Relaxed structures from a DFT study of interstitial W in Y2O3 (Ia-3)

They can include metastable forms and reference structures, such as a clean host or a free molecule. Learned potentials proposed many of the starting structures, and made any amorphous part.

A periodic cell (O96WY64, charge +2, atomic moments summing to 1.8 μB), relaxed in r2SCAN:
161
Lattice="-10.6087 -10.6087 0 -10.6087 0 -10.6087 0 -10.6087 -10.6087" pbc="T T T"
O -12.16 -12.016 -20.006
O -14.73 -14.357 -19.779
O -17.283 -16.931 -19.725
Y -13.596 -16.13 -18.572
W -13.261 -13.261 -18.565
Y -12.926 -10.392 -18.559
Y -16.134 -13.294 -18.248
Y -10.583 -7.932 -18.207
O -14.492 -11.815 -17.532
O -17.328 -14.912 -17.374
O -11.792 -12.165 -17.352
O -9.238 -9.591 -17.406
O -16.965 -19.72 -17.296
O -14.864 -17.445 -17.282
O -14.361 -14.506 -17.124
O -19.731 -17.298 -16.947
O -12.078 -9.205 -16.92
Y -13.242 -18.254 -15.881
Y -15.915 -15.936 -15.909
Y -18.591 -13.618 -15.884
Y -10.605 -10.61 -15.895
Y -7.96 -8.306 -15.915
Y -13.262 -12.953 -15.759
O -14.431 -19.838 -14.871
O -17.395 -17.283 -14.892
O -9.121 -11.989 -14.88
O -14.424 -9.243 -14.905
O -12.097 -14.561 -14.844
O -11.641 -17.416 -14.53
O -16.933 -14.428 -14.547
O -14.901 -12.086 -14.537
O -9.591 -9.127 -14.546
O -11.651 -6.788 -14.52
O -14.531 -16.951 -14.429
O -19.836 -14.872 -14.416
O -9.222 -14.879 -14.412
O -11.977 -11.662 -14.403
O -6.695 -9.557 -14.426
Y -15.923 -18.564 -13.61
Y -10.585 -13.277 -13.586
Y -18.218 -15.911 -13.262
Y -13.611 -10.595 -13.258
Y -8.308 -10.599 -13.263
Y -2.999 -10.592 -13.28
Y -12.91 -5.318 -13.264
Y -12.913 -15.93 -13.241
Y -10.599 -18.566 -12.912
Y -15.916 -13.262 -12.912
Y -5.328 -13.245 -12.936
Y -10.612 -7.951 -12.911
O -11.99 -20.179 -12.093
O -9.218 -16.965 -12.096
O -14.532 -14.867 -12.11
O -17.294 -11.65 -12.105
O -6.691 -11.643 -12.109
O -11.993 -9.555 -12.112
O -9.244 -6.319 -12.082
O -11.644 -14.427 -11.98
O -20.197 -12.094 -11.975
O -9.575 -12.089 -11.995
O -14.871 -9.125 -12.002
O -4.272 -9.106 -11.991
O -6.359 -6.792 -11.998
O -11.621 -3.828 -11.985
O -12.09 -17.292 -11.651
O -17.407 -14.529 -11.667
O -14.416 -11.986 -11.664
O -3.816 -11.961 -11.678
O -9.123 -9.217 -11.66
O -6.792 -14.533 -11.642
O -12.098 -6.671 -11.617
Y -13.259 -2.96 -10.763
Y -10.606 -21.195 -10.613
Y -7.953 -18.216 -10.607
Y -15.911 -15.903 -10.615
Y -10.605 -15.91 -10.604
Y -13.257 -13.602 -10.608
Y -18.539 -12.904 -10.638
Y -7.988 -12.915 -10.632
Y -15.905 -10.616 -10.613
Y -10.62 -10.605 -10.61
Y -5.319 -10.595 -10.619
Y -13.262 -8.324 -10.623
Y -2.671 -8.268 -10.64
Y -7.96 -7.605 -10.616
Y -10.591 -5.305 -10.603
O -9.113 -14.532 -9.56
O -12.107 -11.983 -9.566
O -17.399 -9.224 -9.574
O -6.808 -9.225 -9.571
O -14.444 -6.708 -9.602
O -3.82 -6.668 -9.574
O -9.09 -3.926 -9.556
O -6.389 -12.11 -9.254
O -9.556 -17.41 -9.225
O -14.868 -14.416 -9.236
O -16.95 -12.102 -9.238
O -11.657 -9.112 -9.23
O -1.049 -9.077 -9.24
O -9.573 -6.787 -9.224
O -11.983 -14.87 -9.116
O -9.244 -11.644 -9.126
O -14.538 -9.568 -9.12
O -3.944 -9.522 -9.117
O -6.687 -6.34 -9.127
O -9.193 -1.001 -9.148
O -12.03 -4.098 -8.99
Y -10.615 -13.258 -8.297
Y -15.939 -7.981 -8.315
Y -5.323 -7.929 -8.302
Y -10.387 -2.619 -8.274
Y -8.325 -15.924 -7.955
Y -18.196 -10.598 -7.958
Y -12.921 -10.614 -7.952
Y -7.64 -10.584 -7.974
Y -2.992 -5.299 -7.96
Y -8.273 -5.329 -7.939
Y -10.589 -7.985 -7.611
Y -5.297 -2.656 -7.616
O -14.539 -11.652 -6.797
O -9.226 -9.573 -6.786
O -11.969 -6.391 -6.796
O -1.374 -6.345 -6.793
O -6.668 -4.269 -6.787
O -9.572 -14.42 -6.675
O -11.653 -12.106 -6.677
O -6.34 -9.126 -6.689
O -4.256 -6.801 -6.683
O -9.524 -3.803 -6.659
O -6.822 -11.988 -6.357
O -6.8 -1.381 -6.353
O -12.093 -9.245 -6.339
O -9.105 -6.689 -6.342
O -3.806 -3.93 -6.347
Y -13.265 -12.92 -5.305
Y -10.611 -10.619 -5.298
Y -5.322 -10.609 -5.31
Y -7.953 -8.308 -5.297
Y -2.651 -7.59 -5.29
Y -10.594 -5.319 -5.294
Y -5.293 -5.308 -5.303
Y -0.008 -5.298 -5.301
Y -7.925 -2.998 -5.281
Y -5.308 -0.003 -5.309
O -6.79 -6.696 -4.253
O -9.114 -11.993 -4.246
O -1.497 -3.927 -4.249
O -9.554 -9.121 -3.915
O -6.338 -3.824 -3.918
O -4.269 -1.486 -3.933
O -11.989 -11.655 -3.803
O -6.669 -9.594 -3.831
O -3.92 -6.358 -3.801
Y -10.606 -13.26 -3
Y -5.301 -7.962 -3.002
Y -8.304 -10.611 -2.651
Y -7.605 -5.314 -2.65
O -3.936 -4.251 -1.51
O -6.322 -6.787 -1.367
O -9.127 -9.239 -1.021
Y -5.308 -5.303 -0.018

A periodic cell (O96WY64), relaxed in r2SCAN:
161
Lattice="-10.6087 -10.6087 0 -10.6087 0 -10.6087 0 -10.6087 -10.6087" pbc="T T T"
Y -10.616 -10.622 -21.196
O -12.076 -12.026 -20.075
O -14.771 -14.447 -19.8
O -17.285 -16.946 -19.721
W -13.264 -13.258 -18.569
Y -12.957 -10.495 -18.582
Y -13.564 -16.028 -18.549
Y -16.026 -13.244 -18.261
Y -10.605 -7.949 -18.218
O -17.328 -14.891 -17.394
O -14.495 -11.751 -17.38
O -9.237 -9.575 -17.409
O -16.964 -19.721 -17.293
O -14.866 -17.435 -17.274
O -11.753 -12.078 -17.332
O -14.444 -14.494 -17.057
O -19.734 -17.294 -16.956
O -12.089 -9.194 -16.935
Y -15.92 -21.215 -15.92
Y -13.25 -18.239 -15.894
Y -15.903 -15.898 -15.935
Y -18.572 -13.607 -15.909
Y -15.899 -10.63 -15.921
Y -10.631 -10.619 -15.929
Y -7.965 -8.3 -15.918
Y -13.245 -12.957 -15.798
O -14.433 -19.834 -14.878
O -17.401 -17.279 -14.89
O -9.119 -11.991 -14.88
O -14.417 -9.236 -14.879
O -12.086 -14.566 -14.814
O -11.645 -17.419 -14.524
O -16.947 -14.417 -14.541
O -14.892 -12.089 -14.498
O -9.586 -9.121 -14.548
O -11.652 -6.788 -14.533
O -14.531 -16.947 -14.424
O -19.837 -14.87 -14.43
O -9.219 -14.876 -14.407
O -11.969 -11.655 -14.392
O -6.694 -9.557 -14.427
Y -15.922 -18.554 -13.617
Y -10.591 -13.272 -13.588
Y -18.222 -15.908 -13.27
Y -13.608 -10.605 -13.254
Y -8.313 -10.6 -13.272
Y -3.001 -10.59 -13.283
Y -12.914 -5.309 -13.268
Y -12.913 -15.931 -13.24
Y -10.6 -18.576 -12.905
Y -15.918 -13.26 -12.906
Y -5.324 -13.249 -12.935
Y -10.614 -7.948 -12.918
O -11.991 -20.184 -12.098
O -9.22 -16.965 -12.095
O -14.532 -14.869 -12.101
O -17.294 -11.652 -12.093
O -6.694 -11.645 -12.115
O -11.989 -9.557 -12.105
O -9.243 -6.327 -12.097
O -11.641 -14.424 -11.97
O -20.184 -12.105 -11.981
O -9.574 -12.089 -11.992
O -14.87 -9.125 -11.99
O -4.268 -9.103 -11.998
O -6.356 -6.791 -11.998
O -11.631 -3.823 -12.023
O -17.409 -14.533 -11.66
O -3.827 -11.956 -11.708
O -9.122 -9.219 -11.661
O -12.089 -17.296 -11.645
O -6.794 -14.531 -11.642
O -14.417 -11.988 -11.644
O -12.105 -6.676 -11.643
Y -13.278 -2.956 -10.721
Y -7.948 -18.221 -10.603
Y -15.916 -15.906 -10.615
Y -10.602 -15.916 -10.602
Y -13.258 -13.606 -10.606
Y -18.558 -12.914 -10.612
Y -7.978 -12.912 -10.627
Y -15.907 -10.614 -10.603
Y -10.616 -10.602 -10.612
Y -5.305 -10.608 -10.609
Y -13.262 -8.311 -10.614
Y -2.664 -8.282 -10.628
Y -7.967 -7.6 -10.618
Y -15.892 -5.297 -10.595
Y -10.624 -5.282 -10.599
O -9.116 -14.531 -9.565
O -12.105 -11.985 -9.567
O -17.397 -9.228 -9.566
O -6.81 -9.219 -9.572
O -14.433 -6.719 -9.588
O -3.816 -6.665 -9.576
O -9.087 -3.944 -9.562
O -6.403 -12.086 -9.261
O -9.559 -17.409 -9.229
O -14.872 -14.417 -9.232
O -16.948 -12.105 -9.23
O -11.653 -9.116 -9.227
O -1.048 -9.087 -9.248
O -9.575 -6.794 -9.227
O -11.985 -14.871 -9.113
O -9.248 -11.641 -9.121
O -14.534 -9.574 -9.112
O -3.957 -9.51 -9.131
O -6.687 -6.34 -9.128
O -12.028 -4.16 -9.14
O -9.194 -1.021 -9.129
Y -10.612 -13.258 -8.302
Y -15.917 -7.964 -8.304
Y -5.323 -7.935 -8.305
Y -10.494 -2.669 -8.26
Y -8.312 -15.918 -7.956
Y -18.211 -10.604 -7.957
Y -12.916 -10.612 -7.954
Y -7.631 -10.589 -7.968
Y -2.997 -5.301 -7.96
Y -8.283 -5.323 -7.945
Y -10.591 -7.978 -7.608
Y -5.302 -2.655 -7.612
O -14.537 -11.65 -6.801
O -9.227 -9.573 -6.785
O -11.956 -6.404 -6.782
O -1.379 -6.339 -6.801
O -6.666 -4.271 -6.793
O -9.574 -14.416 -6.684
O -11.651 -12.105 -6.681
O -6.338 -9.119 -6.687
O -4.261 -6.797 -6.687
O -9.509 -3.827 -6.651
O -6.826 -11.969 -6.352
O -12.098 -9.248 -6.337
O -9.103 -6.694 -6.341
O -3.808 -3.928 -6.346
O -6.797 -1.382 -6.348
Y -10.615 -15.907 -5.31
Y -13.264 -12.916 -5.308
Y -10.606 -10.616 -5.298
Y -7.946 -8.312 -5.296
Y -2.652 -7.602 -5.3
Y -10.61 -5.303 -5.305
Y -5.297 -5.311 -5.302
Y -7.935 -3 -5.286
O -9.113 -11.988 -4.254
O -6.791 -6.694 -4.253
O -1.497 -3.925 -4.269
O -9.557 -9.122 -3.915
O -6.34 -3.824 -3.922
O -4.272 -1.489 -3.943
O -11.991 -11.653 -3.811
O -6.671 -9.585 -3.816
O -3.925 -6.355 -3.809
Y -10.604 -13.262 -3.007
Y -5.299 -7.965 -2.996
Y -8.3 -10.614 -2.644
Y -7.6 -5.313 -2.642
O -3.944 -4.256 -1.521
O -6.329 -6.794 -1.367
O -9.12 -9.242 -1.024

A periodic cell (O96WY64, charge +6), relaxed in r2SCAN:
161
Lattice="-10.6087 -10.6087 0 -10.6087 0 -10.6087 0 -10.6087 -10.6087" pbc="T T T"
O -12.513 -12.074 -19.888
O -17.268 -16.905 -19.753
O -14.585 -14.008 -19.751
W -13.261 -13.26 -18.564
Y -10.565 -7.93 -18.192
O -14.448 -11.937 -17.817
O -17.26 -14.942 -17.394
O -11.937 -12.514 -17.377
O -9.255 -9.617 -17.376
O -16.968 -19.697 -17.306
O -14.843 -17.4 -17.294
O -14.01 -14.447 -17.241
O -19.719 -17.312 -16.949
O -12.092 -9.262 -16.883
Y -13.229 -18.272 -15.861
Y -15.974 -16.02 -15.851
Y -18.592 -13.633 -15.868
Y -7.947 -8.315 -15.91
Y -10.605 -5.309 -15.908
Y -10.549 -10.548 -15.805
Y -13.27 -13.002 -15.531
O -14.434 -19.83 -14.877
O -17.399 -17.297 -14.883
O -9.127 -11.985 -14.866
O -14.451 -9.253 -14.92
O -12.108 -14.585 -14.798
O -16.905 -14.45 -14.557
O -14.943 -12.09 -14.566
O -11.647 -17.41 -14.532
O -9.58 -9.123 -14.528
O -11.646 -6.803 -14.513
O -14.536 -16.959 -14.43
O -19.818 -14.876 -14.413
O -9.228 -14.875 -14.415
O -11.991 -11.679 -14.425
O -6.693 -9.558 -14.421
Y -15.924 -18.584 -13.592
Y -10.558 -13.293 -13.553
Y -18.207 -15.914 -13.25
Y -2.984 -10.574 -13.32
Y -12.889 -5.348 -13.286
Y -12.93 -15.947 -13.2
Y -13.634 -10.564 -13.233
Y -8.289 -10.598 -13.241
Y -5.356 -13.228 -12.967
Y -10.599 -18.545 -12.928
Y -15.935 -13.265 -12.889
Y -10.607 -7.966 -12.902
O -11.986 -20.17 -12.09
O -9.221 -16.963 -12.098
O -14.544 -14.855 -12.116
O -17.313 -11.645 -12.107
O -6.686 -11.647 -12.105
O -12.003 -9.554 -12.127
O -9.225 -6.334 -12.094
O -11.642 -14.435 -11.97
O -20.227 -12.071 -11.963
O -9.575 -12.088 -11.995
O -14.877 -9.109 -12.007
O -4.267 -9.111 -11.989
O -6.355 -6.795 -11.996
O -11.58 -3.822 -11.954
O -17.434 -14.519 -11.662
O -6.788 -14.536 -11.654
O -14.432 -11.974 -11.682
O -3.807 -11.936 -11.722
O -9.119 -9.22 -11.658
O -12.089 -17.3 -11.643
O -12.073 -6.659 -11.6
Y -18.54 -12.888 -10.652
Y -2.685 -8.249 -10.66
Y -10.502 -5.365 -10.669
Y -7.967 -18.206 -10.609
Y -15.911 -15.896 -10.606
Y -10.611 -15.91 -10.591
Y -13.253 -13.59 -10.603
Y -8.018 -12.929 -10.642
Y -15.918 -10.604 -10.612
Y -10.627 -10.61 -10.605
Y -5.34 -10.573 -10.643
Y -13.257 -8.326 -10.629
Y -7.938 -7.624 -10.619
O -9.101 -14.543 -9.55
O -12.11 -11.975 -9.561
O -17.412 -9.209 -9.571
O -6.802 -9.227 -9.57
O -14.432 -6.65 -9.637
O -3.827 -6.666 -9.575
O -9.122 -3.922 -9.537
O -6.419 -12.107 -9.28
O -9.555 -17.432 -9.214
O -14.867 -14.412 -9.242
O -16.988 -12.091 -9.243
O -11.667 -9.101 -9.238
O -1.072 -9.121 -9.226
O -9.563 -6.787 -9.231
O -11.975 -14.866 -9.107
O -9.247 -11.641 -9.13
O -14.548 -9.535 -9.126
O -3.977 -9.494 -9.11
O -6.692 -6.339 -9.128
O -9.263 -0.971 -9.126
O -12.075 -3.976 -8.703
Y -10.614 -13.252 -8.285
Y -15.958 -7.983 -8.328
Y -5.34 -7.896 -8.287
Y -10.228 -2.644 -8.214
Y -8.327 -15.933 -7.96
Y -18.196 -10.587 -7.951
Y -7.664 -10.557 -7.988
Y -13.52 -5.686 -7.963
Y -2.982 -5.299 -7.964
Y -12.932 -10.613 -7.947
Y -2.394 -10.227 -7.948
Y -8.25 -5.356 -7.923
Y -5.686 -13.268 -7.697
Y -10.575 -8.016 -7.624
Y -5.3 -2.66 -7.626
O -14.548 -11.655 -6.804
O -9.222 -9.573 -6.783
O -11.937 -6.418 -6.802
O -1.366 -6.378 -6.786
O -6.667 -4.271 -6.781
O -9.535 -14.43 -6.668
O -11.656 -12.109 -6.67
O -6.351 -9.126 -6.68
O -4.247 -6.812 -6.673
O -9.495 -3.806 -6.631
O -6.792 -11.99 -6.374
O -3.804 -3.938 -6.35
O -6.813 -1.37 -6.361
O -12.087 -9.246 -6.336
O -9.112 -6.685 -6.342
Y -13.27 -12.931 -5.308
Y -15.912 -10.611 -5.321
Y -10.612 -10.625 -5.305
Y -7.977 -8.288 -5.293
Y -2.657 -7.586 -5.282
Y -10.574 -5.339 -5.269
Y -5.288 -5.302 -5.306
Y -7.897 -2.983 -5.269
Y -5.412 -10.547 -5.243
O -6.796 -6.692 -4.253
O -9.09 -12.002 -4.25
O -1.483 -3.939 -4.23
O -9.559 -9.118 -3.916
O -6.34 -3.824 -3.916
O -4.272 -1.477 -3.941
O -11.979 -11.666 -3.796
O -6.689 -9.578 -3.817
O -3.911 -6.358 -3.784
Y -10.589 -13.256 -3.022
Y -5.307 -7.946 -3.009
Y -8.316 -10.607 -2.661
Y -7.625 -5.314 -2.671
O -3.924 -4.234 -1.486
O -6.335 -6.79 -1.383
O -9.123 -9.224 -1.029
Y -2.645 -2.91 -0.381
Y -10.549 -10.501 -0.06
Y -5.366 -5.364 -0.106

A periodic cell (O96WY64, charge +1, atomic moments summing to 0.8 μB), relaxed in r2SCAN:
161
Lattice="-10.6087 -10.6087 0 -10.6087 0 -10.6087 0 -10.6087 -10.6087" pbc="T T T"
O -12.141 -12.02 -20.051
O -14.747 -14.381 -19.806
O -17.284 -16.935 -19.723
Y -13.582 -16.071 -18.575
W -13.261 -13.261 -18.565
Y -12.94 -10.451 -18.555
Y -16.07 -13.271 -18.244
Y -10.594 -7.942 -18.213
O -17.319 -14.904 -17.38
O -14.502 -11.775 -17.445
O -9.238 -9.587 -17.408
O -16.968 -19.722 -17.296
O -14.867 -17.438 -17.281
O -11.775 -12.14 -17.324
O -14.381 -14.502 -17.079
O -19.731 -17.299 -16.953
O -12.076 -9.203 -16.921
Y -13.248 -18.244 -15.894
Y -15.906 -15.919 -15.919
Y -18.58 -13.613 -15.898
Y -10.614 -10.617 -15.907
Y -7.964 -8.306 -15.914
Y -13.271 -12.94 -15.756
O -14.431 -19.835 -14.876
O -17.395 -17.281 -14.895
O -9.121 -11.995 -14.878
O -14.419 -9.237 -14.89
O -12.094 -14.559 -14.835
O -11.645 -17.419 -14.526
O -16.935 -14.419 -14.542
O -14.905 -12.075 -14.508
O -9.591 -9.127 -14.545
O -11.649 -6.791 -14.527
O -14.527 -16.949 -14.425
O -19.831 -14.873 -14.426
O -9.222 -14.877 -14.407
O -11.976 -11.655 -14.389
O -6.694 -9.559 -14.427
Y -15.924 -18.559 -13.616
Y -10.59 -13.274 -13.583
Y -18.216 -15.912 -13.268
Y -8.312 -10.598 -13.267
Y -3.002 -10.593 -13.283
Y -12.909 -5.319 -13.275
Y -12.911 -15.929 -13.239
Y -13.614 -10.594 -13.247
Y -10.599 -18.571 -12.906
Y -15.92 -13.257 -12.902
Y -5.324 -13.247 -12.939
Y -10.61 -7.949 -12.911
O -11.995 -20.181 -12.096
O -9.219 -16.963 -12.095
O -14.532 -14.866 -12.106
O -17.299 -11.648 -12.096
O -6.691 -11.644 -12.114
O -11.992 -9.553 -12.104
O -9.241 -6.322 -12.09
O -11.642 -14.427 -11.973
O -20.196 -12.103 -11.98
O -9.572 -12.091 -11.991
O -14.874 -9.122 -11.995
O -4.269 -9.103 -11.995
O -6.354 -6.79 -11.998
O -11.617 -3.838 -12.014
O -17.409 -14.53 -11.664
O -3.819 -11.963 -11.687
O -9.123 -9.219 -11.659
O -12.091 -17.295 -11.646
O -6.793 -14.527 -11.644
O -14.419 -11.984 -11.647
O -12.103 -6.676 -11.631
Y -13.251 -2.973 -10.766
Y -7.95 -18.215 -10.608
Y -15.913 -15.904 -10.614
Y -10.604 -15.913 -10.6
Y -13.257 -13.603 -10.607
Y -18.551 -12.909 -10.624
Y -7.979 -12.911 -10.624
Y -15.909 -10.613 -10.605
Y -10.618 -10.604 -10.609
Y -5.316 -10.597 -10.621
Y -0.008 -10.602 -10.603
Y -13.265 -8.315 -10.616
Y -2.666 -8.278 -10.628
Y -7.963 -7.602 -10.619
Y -10.603 -5.299 -10.601
O -9.112 -14.531 -9.562
O -12.106 -11.984 -9.564
O -17.4 -9.223 -9.569
O -6.81 -9.222 -9.573
O -14.447 -6.71 -9.6
O -3.818 -6.669 -9.576
O -9.085 -3.937 -9.562
O -6.383 -12.094 -9.255
O -9.554 -17.409 -9.226
O -14.869 -14.416 -9.234
O -16.952 -12.103 -9.233
O -11.656 -9.112 -9.227
O -1.047 -9.084 -9.241
O -9.573 -6.793 -9.223
O -11.984 -14.868 -9.112
O -9.244 -11.642 -9.123
O -14.538 -9.57 -9.114
O -3.95 -9.53 -9.123
O -6.687 -6.341 -9.126
O -12.02 -4.138 -9.076
O -9.203 -1.009 -9.142
Y -10.61 -13.256 -8.298
Y -15.928 -7.971 -8.309
Y -5.32 -7.934 -8.307
Y -10.452 -2.642 -8.277
Y -8.316 -15.92 -7.953
Y -18.207 -10.602 -7.96
Y -12.919 -10.61 -7.952
Y -7.635 -10.589 -7.97
Y -2.994 -5.303 -7.961
Y -8.278 -5.324 -7.943
Y -10.593 -7.979 -7.606
Y -5.303 -2.657 -7.614
O -14.538 -11.653 -6.801
O -9.227 -9.572 -6.787
O -11.963 -6.383 -6.79
O -1.376 -6.343 -6.798
O -6.669 -4.271 -6.79
O -9.57 -14.419 -6.68
O -11.653 -12.105 -6.679
O -6.34 -9.12 -6.69
O -4.258 -6.801 -6.686
O -9.53 -3.819 -6.658
O -6.829 -11.976 -6.351
O -6.801 -1.382 -6.351
O -12.095 -9.244 -6.337
O -9.103 -6.691 -6.34
O -3.808 -3.929 -6.349
Y -10.613 -15.909 -5.308
Y -13.266 -12.919 -5.306
Y -15.918 -10.609 -5.314
Y -10.609 -10.618 -5.299
Y -5.311 -10.614 -5.312
Y -7.95 -8.312 -5.294
Y -2.649 -7.598 -5.297
Y -10.597 -5.317 -5.292
Y -5.295 -5.309 -5.304
Y -7.934 -3.002 -5.289
O -6.791 -6.694 -4.254
O -1.494 -3.929 -4.266
O -9.113 -11.992 -4.249
O -9.559 -9.123 -3.915
O -6.341 -3.823 -3.922
O -4.272 -1.486 -3.94
O -11.991 -11.656 -3.807
O -6.673 -9.591 -3.823
O -3.921 -6.36 -3.809
Y -10.602 -13.264 -3.011
Y -5.304 -7.963 -3.002
Y -8.306 -10.61 -2.645
Y -7.602 -5.315 -2.646
O -3.937 -4.258 -1.524
O -6.322 -6.786 -1.368
O -9.127 -9.241 -1.018
Y -5.299 -5.296 -0.006

A periodic cell (O96WY64, charge +3, atomic moments summing to 2.8 μB), relaxed in r2SCAN:
161
Lattice="-10.6087 -10.6087 0 -10.6087 0 -10.6087 0 -10.6087 -10.6087" pbc="T T T"
O -12.24 -12.043 -19.983
O -14.68 -14.282 -19.782
O -17.276 -16.922 -19.731
Y -13.577 -16.151 -18.581
W -13.261 -13.261 -18.565
Y -12.945 -10.371 -18.55
Y -16.151 -13.276 -18.249
Y -10.58 -7.932 -18.207
O -14.479 -11.842 -17.544
O -17.303 -14.911 -17.384
O -9.247 -9.6 -17.399
O -16.971 -19.712 -17.295
O -14.86 -17.423 -17.29
O -11.843 -12.24 -17.348
O -14.283 -14.478 -17.147
O -19.725 -17.303 -16.95
O -12.08 -9.219 -16.915
Y -13.241 -18.252 -15.886
Y -15.918 -15.944 -15.898
Y -18.59 -13.618 -15.883
Y -10.594 -10.604 -15.882
Y -7.96 -8.309 -15.909
Y -13.277 -12.945 -15.675
O -14.431 -19.83 -14.874
O -17.386 -17.281 -14.902
O -9.128 -11.993 -14.878
O -14.428 -9.246 -14.904
O -12.111 -14.557 -14.832
O -16.922 -14.427 -14.55
O -11.645 -17.411 -14.533
O -14.912 -12.079 -14.523
O -9.598 -9.136 -14.545
O -11.647 -6.796 -14.523
O -14.528 -16.949 -14.432
O -19.828 -14.875 -14.42
O -9.229 -14.877 -14.415
O -11.986 -11.662 -14.402
O -6.693 -9.555 -14.422
Y -15.921 -18.564 -13.607
Y -10.582 -13.281 -13.574
Y -18.213 -15.917 -13.264
Y -8.303 -10.601 -13.261
Y -2.997 -10.589 -13.295
Y -12.904 -5.334 -13.285
Y -12.917 -15.932 -13.227
Y -13.619 -10.579 -13.236
Y -10.601 -18.566 -12.915
Y -15.927 -13.262 -12.894
Y -5.332 -13.241 -12.948
Y -10.605 -7.953 -12.908
O -11.994 -20.181 -12.09
O -9.221 -16.967 -12.099
O -14.537 -14.864 -12.11
O -17.304 -11.646 -12.101
O -6.685 -11.644 -12.107
O -11.992 -9.551 -12.114
O -9.241 -6.316 -12.082
O -11.644 -14.429 -11.976
O -20.209 -12.094 -11.971
O -9.57 -12.091 -11.996
O -14.876 -9.116 -11.999
O -4.269 -9.111 -11.989
O -6.359 -6.795 -11.997
O -11.611 -3.833 -11.998
O -17.419 -14.531 -11.666
O -14.423 -11.981 -11.66
O -3.803 -11.964 -11.69
O -9.118 -9.22 -11.663
O -12.092 -17.3 -11.648
O -6.786 -14.528 -11.644
O -12.095 -6.666 -11.618
Y -13.246 -2.968 -10.846
Y -10.605 -21.186 -10.624
Y -7.954 -18.212 -10.613
Y -15.912 -15.904 -10.611
Y -10.607 -15.912 -10.6
Y -13.257 -13.6 -10.602
Y -18.541 -12.903 -10.638
Y -7.991 -12.916 -10.628
Y -15.91 -10.612 -10.605
Y -10.618 -10.606 -10.607
Y -5.317 -10.597 -10.62
Y -13.26 -8.323 -10.622
Y -2.673 -8.269 -10.635
Y -7.957 -7.61 -10.617
Y -10.578 -5.319 -10.614
O -9.109 -14.536 -9.559
O -12.104 -11.98 -9.566
O -17.406 -9.218 -9.571
O -6.803 -9.228 -9.573
O -14.443 -6.693 -9.607
O -3.821 -6.672 -9.574
O -9.099 -3.927 -9.555
O -6.386 -12.111 -9.253
O -9.552 -17.418 -9.226
O -14.871 -14.418 -9.237
O -16.966 -12.099 -9.236
O -11.658 -9.108 -9.231
O -1.054 -9.098 -9.232
O -9.574 -6.785 -9.224
O -11.981 -14.871 -9.113
O -9.241 -11.643 -9.126
O -14.541 -9.556 -9.118
O -3.949 -9.528 -9.106
O -6.692 -6.343 -9.126
O -9.22 -1.002 -9.138
O -12.044 -4.07 -8.978
Y -10.615 -13.256 -8.295
Y -15.943 -7.981 -8.314
Y -5.324 -7.922 -8.301
Y -10.372 -2.636 -8.272
Y -8.323 -15.926 -7.958
Y -18.199 -10.595 -7.955
Y -12.922 -10.614 -7.952
Y -7.644 -10.582 -7.976
Y -2.992 -5.298 -7.961
Y -8.27 -5.331 -7.936
Y -10.59 -7.99 -7.612
Y -5.299 -2.656 -7.617
O -14.542 -11.651 -6.8
O -9.222 -9.569 -6.787
O -11.965 -6.385 -6.806
O -1.373 -6.356 -6.795
O -6.673 -4.269 -6.787
O -9.557 -14.422 -6.677
O -11.651 -12.104 -6.676
O -6.34 -9.127 -6.689
O -4.256 -6.805 -6.681
O -9.528 -3.802 -6.66
O -6.815 -11.985 -6.358
O -6.805 -1.377 -6.354
O -12.093 -9.241 -6.339
O -9.111 -6.684 -6.34
O -3.81 -3.932 -6.346
Y -10.613 -15.909 -5.308
Y -13.266 -12.921 -5.311
Y -15.916 -10.61 -5.313
Y -10.61 -10.617 -5.302
Y -5.336 -10.593 -5.299
Y -7.956 -8.302 -5.296
Y -2.654 -7.59 -5.291
Y -10.597 -5.316 -5.292
Y -5.296 -5.306 -5.305
Y -7.923 -2.996 -5.285
O -6.796 -6.693 -4.25
O -1.491 -3.931 -4.252
O -9.104 -11.991 -4.247
O -9.555 -9.118 -3.916
O -6.344 -3.822 -3.917
O -4.27 -1.483 -3.937
O -11.986 -11.658 -3.803
O -6.673 -9.597 -3.831
O -3.922 -6.362 -3.799
Y -10.596 -13.259 -3.019
Y -5.309 -7.96 -3.005
Y -7.611 -5.312 -2.651
Y -8.31 -10.604 -2.649
O -3.928 -4.251 -1.51
O -6.316 -6.777 -1.368
O -9.136 -9.241 -1.011
Y -5.32 -5.309 -0.031
